Crystal record: TlPbGaH6 (P3m1)

This crystal was built from TlSnGaF6 (P3) by replacing Sn by Pb, then replacing F by H.

Method
Structure relaxed by r2SCAN in our DFT code. Relaxed separately: the hybrid HSE06 (our DFT code), PBEsol (our DFT code) and the machine-learned potential PET-MAD-S 1.6.

Computing times, on virtual CPUs of a shared AMD EPYC server
Method | k-points | One run
r2SCAN (our DFT code) | 5×5×5 | 22 s on 1 CPU
r2SCAN (GPAW) | 5×5×5 | not given
PBEsol (our DFT code) | 5×5×5 | 13 s on 1 CPU
MS2 (GPAW) | 5×5×5 | not given
MGGAC (VASP) | 5×5×5 | not given
HSE06 (our DFT code) | 5×5×5 | 39 s on 2 CPUs
r2SCANh (our DFT code) | 3×3×3 | 40 s on 1 CPU
PET-MAD-S 1.6 | n/a | under 1 s on 1 CPU
One run is the wall time to compute the 9-atom cell from scratch, at fixed geometry with those k-points, plus any analysis of its bands, orbitals and charges, which differs between methods. Semilocal runs correct the energies, forces and stresses of r2SCANh (our DFT code) for a coarse k-mesh, and a single run's time leaves them out.

A machine-learned potential finds that this structure, once disturbed, distorts and gains at least 89 meV per atom. Spin-orbit coupling is left out of the properties listed below, though the crystal holds Pb and Tl.

Properties
Property | r2SCAN | HSE06 | PBEsol | PET-MAD-S 1.6
Band gap (eV) | 1.58 | 2.06 | 0.93 | n/a
Formation energy (eV/atom) | 0.282 | 0.315 | 0.281 | 0.336
Volume per atom (Å³) | 14.04 | 14.67 | 13.10 | 14.17
Harmonic-mean electron mass (m_e) | 0.484 | n/a | 0.408 | n/a
Harmonic-mean hole mass (m_e) | 0.81 | n/a | 0.83 | n/a
Long-wavelength refractive index | n/a | n/a | 3.15 | n/a

In r2SCAN the gap is indirect.

Stability
At 0 K, r2SCAN finds it unstable, with imaginary vibration at the zone centre (down to 76i cm⁻¹), though r2SCAN in the program GPAW finds no imaginary vibration at the zone centre. In r2SCAN it is unstable against its elements.

Structure
The crystal is trigonal (P3m1). Its primitive cell in POSCAR format:
TlPbGaH6
1.0
5.5598 0 0
-2.7799 4.8149 0
0 0 4.7204
H Ga Pb Tl
6 1 1 1
Direct
0.0286 0.5143 0.2319
0.4857 0.5143 0.2319
0.4857 0.9714 0.2319
0.1798 0.8202 0.6527
0.1798 0.3596 0.6527
0.6404 0.8202 0.6527
0.3333 0.6667 0.4852
0.6667 0.3333 0.4659
0 0 0.9928

Tl has 3 H at 2.36 Å; Ga has 6 H at 1.68 to 1.89 Å.